Relaxed structures: LaZnGa3

In LaZnGa3, a fraction x of the Zn atoms was replaced by Cd. Every composition used one cell of 15 atoms with 3 of these sites, and the atoms and the lattice relaxed.

LaZnGa3 (started in I-4m2), relaxed in BEEF-vdW (VASP):
{"group": "F222", "cell": {"a": 6.232, "b": 6.234, "c": 10.611}, "sites": [["Ga", "4d", 0.25, 0.25, 0.75], ["Ga", "8g", 0, 0, 0.3823], ["La", "4a", 0, 0, 0], ["Zn", "4c", 0.25, 0.25, 0.25]]}

La3Zn2CdGa9 (F222), relaxed in PBEsol (VASP) (doubtful: it relaxed to a cell whose proportions differ from the given one's by over 8%):
{"group": "F222", "cell": {"a": 6.134, "b": 10.5, "c": 18.401}, "sites": [["Cd", "4c", 0.25, 0.25, 0.25], ["Ga", "4d", 0.25, 0.25, 0.75], ["Ga", "8f", 0, 0.1169, 0], ["Ga", "8h", 0.25, 0.25, 0.0825], ["Ga", "16k", 0.0111, 0.116, 0.6632], ["La", "4b", 0, 0, 0.5], ["La", "8g", 0, 0, 0.1655], ["Zn", "8h", 0.25, 0.25, 0.5808]]}

La3Zn2CdGa9 (F222), relaxed in BEEF-vdW (VASP):
{"group": "F222", "cell": {"a": 6.288, "b": 10.712, "c": 18.882}, "sites": [["Cd", "4c", 0.25, 0.25, 0.25], ["Ga", "4d", 0.25, 0.25, 0.75], ["Ga", "8f", 0, 0.117, 0], ["Ga", "8h", 0.25, 0.25, 0.0827], ["Ga", "16k", 0.0119, 0.1159, 0.6632], ["La", "4b", 0, 0, 0.5], ["La", "8g", 0, 0, 0.1653], ["Zn", "8h", 0.25, 0.25, 0.5807]]}

La3ZnCd2Ga9 (F222), relaxed in PBEsol (VASP) (doubtful: it relaxed to a cell whose proportions differ from the given one's by over 8%):
{"group": "F222", "cell": {"a": 6.179, "b": 10.621, "c": 18.524}, "sites": [["Cd", "8h", 0.25, 0.25, 0.0856], ["Ga", "4c", 0.25, 0.25, 0.25], ["Ga", "8f", 0, 0.1139, 0.5], ["Ga", "8h", 0.25, 0.25, 0.5841], ["Ga", "16k", 0.0111, 0.115, 0.8299], ["La", "4a", 0, 0, 0], ["La", "8g", 0, 0, 0.3324], ["Zn", "4d", 0.25, 0.25, 0.75]]}

La3ZnCd2Ga9 (F222), relaxed in BEEF-vdW (VASP):
{"group": "F222", "cell": {"a": 6.334, "b": 10.852, "c": 19.017}, "sites": [["Cd", "8h", 0.25, 0.25, 0.5856], ["Ga", "4d", 0.25, 0.25, 0.75], ["Ga", "8f", 0, 0.1136, 0], ["Ga", "8h", 0.25, 0.25, 0.0838], ["Ga", "16k", 0.012, 0.1149, 0.33], ["La", "4b", 0, 0, 0.5], ["La", "8g", 0, 0, 0.1676], ["Zn", "4c", 0.25, 0.25, 0.25]]}

LaCdGa3 (F222), relaxed in r2SCAN (VASP):
{"group": "F222", "cell": {"a": 6.292, "b": 6.295, "c": 10.807}, "sites": [["Cd", "4d", 0.25, 0.25, 0.75], ["Ga", "4c", 0.25, 0.25, 0.25], ["Ga", "8g", 0, 0, 0.3868], ["La", "4a", 0, 0, 0]]}

LaCdGa3 (F222), relaxed in PBEsol (VASP) (doubtful: it relaxed to a cell whose proportions differ from the given one's by over 8%):
{"group": "F222", "cell": {"a": 6.209, "b": 6.219, "c": 10.759}, "sites": [["Cd", "4c", 0.25, 0.25, 0.25], ["Ga", "4d", 0.25, 0.25, 0.75], ["Ga", "8g", 0, 0, 0.3872], ["La", "4a", 0, 0, 0]]}

LaCdGa3 (F222), relaxed in BEEF-vdW (VASP):
{"group": "F222", "cell": {"a": 6.375, "b": 6.38, "c": 11.009}, "sites": [["Cd", "4d", 0.25, 0.25, 0.75], ["Ga", "4c", 0.25, 0.25, 0.25], ["Ga", "8g", 0, 0, 0.3875], ["La", "4a", 0, 0, 0]]}
